CsK3Cu3Ag (Pmm2)

CsK3Cu3Ag was modelled from Cs4Au3Ag (Pmm2) by replacing Au by Cu, then replacing 75% of the Cs by K in an ordered pattern.

Our DFT code relaxed the cell in r2SCAN, with our DFT code's soft PAW datasets, plane waves to 500 eV, Gaussian smearing of 0.1 eV. A copy was also relaxed with PBEsol (our DFT code), the hybrid HSEsol+SOC (our DFT code) and the machine-learned potential PET-OMAD-S.

Computing times, on virtual CPUs of a shared AMD EPYC server
Method | k-points | One run
r2SCAN (our DFT code) | 9×8×3 | 2.4 min on 1 CPU
PBEsol (our DFT code) | 9×8×3 | 98 s on 1 CPU
HSE06 (VASP) | 5×4×2 | not given
HSEsol+SOC (our DFT code) | 9×8×3 | 5.7 min on 16 CPUs
PET-OMAD-S | n/a | under 1 s on 1 CPU
One run is the wall time to compute the 8-atom cell from scratch, at fixed geometry with those k-points, plus any analysis of its bands, orbitals and charges, which differs between methods.

HSEsol+SOC tends to make a metal's bands too wide and its moments too large, so a GGA is often nearer to measurement. HSEsol is HSE06's screened hybrid on PBEsol in place of PBE. The density of states is a broadened average over interpolated bands, and can be 20% or more from the value at the Fermi level itself.

The crystal is orthorhombic (Pmm2). Its primitive cell in POSCAR format:
CsK3Cu3Ag
1.0
-4.5857 0 0
0 -5.0225 0
0 0 12.1467
Ag K Cs Cu
1 3 1 3
Direct
0 0 0.6886
0 0 0.9819
0 0.5 0.5075
0.5 0.5 0.787
0.5 0 0.2798
0 0.5 0.1428
0.5 0 0.6018
0.5 0.5 0.0884

Formation energy (eV/atom): r2SCAN gives 0.306, PBEsol gives 0.350, PET-OMAD-S gives 0.348
Volume per atom (Å³): r2SCAN gives 34.97, PBEsol gives 33.39, HSEsol+SOC gives 35.33, PET-OMAD-S gives 33.35
Bulk modulus (GPa): PET-OMAD-S gives 13
Density of states within 0.4 eV of E_F (states/eV per atom): r2SCAN gives 0.36, PBEsol gives 0.37, HSEsol+SOC gives 0.31

It has no band gap in r2SCAN. It has none in HSEsol+SOC either.

At 0 K, r2SCAN finds no imaginary vibration at the zone centre. In r2SCAN it is unstable against its elements.